Relaxed structures: MnFe2Ge

Biaxial strain was applied to MnFe2Ge in the (0001) plane. Positive strain is tensile. Indices refer to the conventional cell of the ordered crystal (R-3m). The atoms and the rest of the lattice relaxed, so that the only stress is the imposed one.

MnFe2Ge (R-3m), -3% biaxial strain in the (0001) plane, spin-polarized, relaxed in PBE (doubtful):
{"group": "R-3m", "cell": {"a": 3.906, "c": 10.083}, "sites": [["Fe", "6c", 0, 0, 0.2532], ["Ge", "3a", 0, 0, 0], ["Mn", "3b", 0, 0, 0.5]]}

MnFe2Ge (R-3m), -1.5% biaxial strain in the (0001) plane, spin-polarized, relaxed in PBE (doubtful):
{"group": "R-3m", "cell": {"a": 3.967, "c": 9.977}, "sites": [["Fe", "6c", 0, 0, 0.2532], ["Ge", "3a", 0, 0, 0], ["Mn", "3b", 0, 0, 0.5]]}

MnFe2Ge (R-3m), +1.5% biaxial strain in the (0001) plane, spin-polarized, relaxed in PBE (doubtful):
{"group": "R-3m", "cell": {"a": 4.087, "c": 9.806}, "sites": [["Fe", "6c", 0, 0, 0.253], ["Ge", "3a", 0, 0, 0], ["Mn", "3b", 0, 0, 0.5]]}

MnFe2Ge (R-3m), +3% biaxial strain in the (0001) plane, spin-polarized, relaxed in PBE (doubtful):
{"group": "R-3m", "cell": {"a": 4.148, "c": 9.735}, "sites": [["Fe", "6c", 0, 0, 0.2528], ["Ge", "3a", 0, 0, 0], ["Mn", "3b", 0, 0, 0.5]]}

MnFe2Ge (R-3m), +3% biaxial strain in the (0001) plane, other dimensions held, spin-polarized, relaxed in PBE (doubtful):
{"group": "R-3m", "cell": {"a": 4.148, "c": 9.886}, "sites": [["Fe", "6c", 0, 0, 0.2532], ["Ge", "3a", 0, 0, 0], ["Mn", "3b", 0, 0, 0.5]]}
